Relaxed structures: CoAuCuBi3

Biaxial strain was applied to CoAuCuBi3 in the (11-20) plane. Positive strain is tensile. The atoms and the rest of the lattice relaxed, so that the only stress is the imposed one.

CoAuCuBi3 (P-3m1), -0.8% biaxial strain in the (11-20) plane, relaxed in r2SCAN (VASP):
{"group": "C2/m", "cell": {"a": 7.454, "b": 4.377, "c": 15.937, "beta": 90.0}, "sites": [["Au", "2a", 0, 0, 0], ["Au", "2c", 0, 0, 0.5], ["Bi", "4i", 0.164, 0.5, 0.41], ["Bi", "4i", 0.1645, 0.5, 0.1004], ["Bi", "4i", 0.1672, 0.5, 0.758], ["Co", "4i", 0.0015, 0, 0.8318], ["Cu", "4i", 0.0015, 0, 0.6736]]}

CoAuCuBi3 (P-3m1), -0.8% biaxial strain in the (11-20) plane, relaxed in PBEsol (VASP):
{"group": "C2/m", "cell": {"a": 7.412, "b": 4.355, "c": 15.721, "beta": 90.0}, "sites": [["Au", "2a", 0, 0, 0], ["Au", "2c", 0, 0, 0.5], ["Bi", "4i", 0.1637, 0.5, 0.4095], ["Bi", "4i", 0.1643, 0.5, 0.0999], ["Bi", "4i", 0.1673, 0.5, 0.7576], ["Co", "4i", 0.0016, 0, 0.8316], ["Cu", "4i", 0.0016, 0, 0.6731]]}

CoAuCuBi3 (P-3m1), -1.6% biaxial strain in the (11-20) plane, relaxed in r2SCAN (VASP):
{"group": "C2/m", "cell": {"a": 7.394, "b": 4.419, "c": 15.809, "beta": 90.0}, "sites": [["Au", "2a", 0, 0, 0], ["Au", "2c", 0, 0, 0.5], ["Bi", "4i", 0.1608, 0.5, 0.41], ["Bi", "4i", 0.1621, 0.5, 0.1003], ["Bi", "4i", 0.1676, 0.5, 0.7578], ["Co", "4i", 0.0031, 0, 0.8315], ["Cu", "4i", 0.0032, 0, 0.6733]]}

CoAuCuBi3 (P-3m1), -1.6% biaxial strain in the (11-20) plane, relaxed in PBEsol (VASP):
{"group": "C2/m", "cell": {"a": 7.352, "b": 4.398, "c": 15.595, "beta": 90.0}, "sites": [["Au", "2a", 0, 0, 0], ["Au", "2c", 0, 0, 0.5], ["Bi", "4i", 0.1603, 0.5, 0.4095], ["Bi", "4i", 0.1617, 0.5, 0.0997], ["Bi", "4i", 0.1679, 0.5, 0.7575], ["Co", "4i", 0.0034, 0, 0.8313], ["Cu", "4i", 0.0036, 0, 0.6729]]}

CoAuCuBi3 (P-3m1), -2.4% biaxial strain in the (11-20) plane, relaxed in r2SCAN (VASP):
{"group": "C2/m", "cell": {"a": 7.333, "b": 4.46, "c": 15.68, "beta": 90.0}, "sites": [["Au", "2a", 0, 0, 0], ["Au", "2c", 0, 0, 0.5], ["Bi", "4i", 0.1577, 0.5, 0.4099], ["Bi", "4i", 0.1598, 0.5, 0.1002], ["Bi", "4i", 0.1683, 0.5, 0.7576], ["Co", "4i", 0.0048, 0, 0.8311], ["Cu", "4i", 0.0049, 0, 0.6729]]}

CoAuCuBi3 (P-3m1), -2.4% biaxial strain in the (11-20) plane, relaxed in PBEsol (VASP):
{"group": "C2/m", "cell": {"a": 7.292, "b": 4.44, "c": 15.468, "beta": 90.0}, "sites": [["Au", "2a", 0, 0, 0], ["Au", "2c", 0, 0, 0.5], ["Bi", "4i", 0.157, 0.5, 0.4094], ["Bi", "4i", 0.1592, 0.5, 0.0995], ["Bi", "4i", 0.1689, 0.5, 0.7574], ["Co", "4i", 0.0052, 0, 0.831], ["Cu", "4i", 0.0057, 0, 0.6726]]}

CoAuCuBi3 (P-3m1), -2.4% biaxial strain in the (11-20) plane, other dimensions held, relaxed in r2SCAN (VASP):
{"group": "C2/m", "cell": {"a": 7.333, "b": 4.338, "c": 15.68, "beta": 90.0}, "sites": [["Au", "2a", 0, 0, 0], ["Au", "2c", 0, 0, 0.5], ["Bi", "4i", 0.1623, 0.5, 0.4091], ["Bi", "4i", 0.1631, 0.5, 0.1001], ["Bi", "4i", 0.1673, 0.5, 0.7572], ["Co", "4i", 0.0024, 0, 0.8314], ["Cu", "4i", 0.0024, 0, 0.673]]}

CoAuCuBi3 (P-3m1), -2.4% biaxial strain in the (11-20) plane, other dimensions held, relaxed in PBEsol (VASP):
{"group": "C2/m", "cell": {"a": 7.292, "b": 4.314, "c": 15.468, "beta": 90.0}, "sites": [["Au", "2a", 0, 0, 0], ["Au", "2c", 0, 0, 0.5], ["Bi", "4i", 0.1624, 0.5, 0.4086], ["Bi", "4i", 0.1631, 0.5, 0.0996], ["Bi", "4i", 0.1673, 0.5, 0.757], ["Co", "4i", 0.0023, 0, 0.8312], ["Cu", "4i", 0.0022, 0, 0.6727]]}
